Relaxed structures: MgZnO2

One point defect at a time was put into MgZnO2: O vacancy (next to 2 Mg and 2 Zn); O vacancy (next to 1 Mg and 3 Zn). The perfect cell has 32 atoms. Its lattice was held, and the atoms relaxed.

A neutral O vacancy (next to 2 Mg and 2 Zn) in MgZnO2 (Ima2), 32-atom cell, relaxed in PBEsol (VASP):
31
Lattice="3.2133 -3.2133 4.5443 3.2226 -3.2226 -4.5575 6.4758 6.4758 0" pbc="T T T"
Mg 3.227 -3.215 -4.551
O 3.239 -1.622 -3.403
O 6.456 -1.6 -3.407
O 9.682 1.651 -3.423
Mg 4.842 -1.609 -2.268
Mg 8.071 -1.57 -2.262
Mg 8.078 1.64 -2.283
Mg 1.689 -1.618 -2.231
O 4.812 -3.231 -1.134
O 1.603 -0.009 -1.139
O 4.856 0.01 -1.142
O 8.073 0.045 -1.139
O 11.295 0.033 -1.123
O 8.094 3.243 -1.139
Zn 6.443 -3.215 0.002
Zn 9.656 -3.17 0.004
Zn 3.233 -0.018 0.008
Mg 6.471 0.034 -0.002
Zn 6.482 3.248 0.01
Zn 9.669 0.279 0.08
Zn 9.693 2.998 0.102
O 3.231 -1.694 1.109
O 6.438 -1.582 1.128
O 9.682 -1.497 1.102
O 6.444 1.628 1.146
Mg 4.836 -1.616 2.272
Zn 8.063 -1.582 2.257
Mg 8.006 1.671 2.299
Zn 8.084 4.854 2.262
O 4.83 0.012 3.393
O 8.067 0.05 3.402

A neutral O vacancy (next to 1 Mg and 3 Zn) in MgZnO2 (Ima2), 32-atom cell, relaxed in PBEsol (VASP):
31
Lattice="3.2133 -3.2133 4.5443 3.2226 -3.2226 -4.5575 6.4758 6.4758 0" pbc="T T T"
Zn 6.462 -0.012 -4.524
O 3.213 -1.62 -3.406
O 6.481 1.645 -3.404
O 9.699 1.66 -3.419
Mg 4.815 -1.61 -2.281
Mg 8.064 -1.59 -2.28
Mg 8.11 1.645 -2.252
Zn 4.851 1.599 -2.246
O 4.802 -3.228 -1.145
O 8.054 -3.206 -1.143
O 1.611 -0.012 -1.119
O 4.803 -0.025 -1.093
O 8.049 0.021 -1.147
O 8.086 3.272 -1.139
Mg 6.432 -6.42 -0.013
Zn 6.424 -3.226 0
Mg 6.45 0.024 0.003
Zn 9.688 0.081 -0.03
Zn 6.476 3.246 0.018
Zn 3.19 -3.052 0.08
Zn 3.187 -0.198 0.128
O 6.44 -1.592 1.139
O 3.218 1.56 1.148
O 6.447 1.622 1.146
O 9.682 1.708 1.127
Zn 1.728 -1.59 2.148
Mg 4.821 -4.81 2.264
Mg 8.062 1.666 2.257
Mg 4.917 -1.615 2.353
O 8.061 0.043 3.404
O 8.094 3.296 3.373
